Computed properties of TlSiTe3 (P-31m)

This crystal was built from InSiTe3 (P-31m) by replacing In by Tl.

How was it computed?
r2SCAN+rVV10: meta-GGA DFT (our DFT code), gave the structure
rVV10: plane-wave DFT (our DFT code), relaxed for itself
LDA: plane-wave DFT (VASP), relaxed for itself

Computing times, on virtual CPUs of a shared AMD EPYC server
Method | k-points | One run
r2SCAN+rVV10 (our DFT code) | 5×5×5 | 52 s on 1 CPU
r2SCAN+rVV10 (VASP) | 5×5×5 | not given
rVV10 (our DFT code) | 5×5×5 | 42 s on 1 CPU
LDA (VASP) | 5×5×5 | not given
r2SCAN+SOC (our DFT code) | 5×5×5 | 83 s on 2 CPUs
TASK (VASP) | 5×5×5 | not given
HSE06 (VASP) | 3×3×3 | not given
HISS+SOC (our DFT code) | 3×3×3 | 2.3 min on 6 CPUs
One run is the wall time to compute the 10-atom cell from scratch, at fixed geometry with those k-points, plus any analysis of its bands, orbitals and charges, which differs between methods.

The density of states is a broadened average over interpolated bands, and can be 20% or more from the value at the Fermi level itself.

What does the calculation predict?
Method | Formation energy (eV/atom) | Volume per atom (Å³) | Bulk modulus (GPa) | Density of states at E_F (states/eV per atom)
r2SCAN+rVV10 | −0.113 | 31.54 | n/a | 0.29
rVV10 | −0.050 | 32.62 | 29 | 0.50
LDA | −0.051 | 29.32 | n/a | 0.41

It has no band gap in r2SCAN+rVV10, and the states at the Fermi level are mainly Te p.

What is known of its stability?
At 0 K, r2SCAN+rVV10 finds no imaginary vibration at the zone centre, though local-orbital vdW-DF-cx in the program SIESTA finds it unstable, with imaginary vibration at the zone centre (down to 29i cm⁻¹).

Where are the atoms?
The crystal is trigonal (P-31m). Its primitive cell in JSON:
{"lattice_angstrom": [[7.1843, 0.0, 0.0], [-3.5922, 6.2218, 0.0], [0.0, 0.0, 7.0554]], "species": ["Si", "Si", "Tl", "Tl", "Te", "Te", "Te", "Te", "Te", "Te"], "fractional": [[0.0, 0.0, 0.166], [0.0, 0.0, 0.834], [0.3333, 0.6667, 0.0], [0.6667, 0.3333, 0.0], [0.3299, 0.0, 0.2798], [0.6701, 0.0, 0.7202], [0.0, 0.3299, 0.2798], [0.0, 0.6701, 0.7202], [0.6701, 0.6701, 0.2798], [0.3299, 0.3299, 0.7202]]}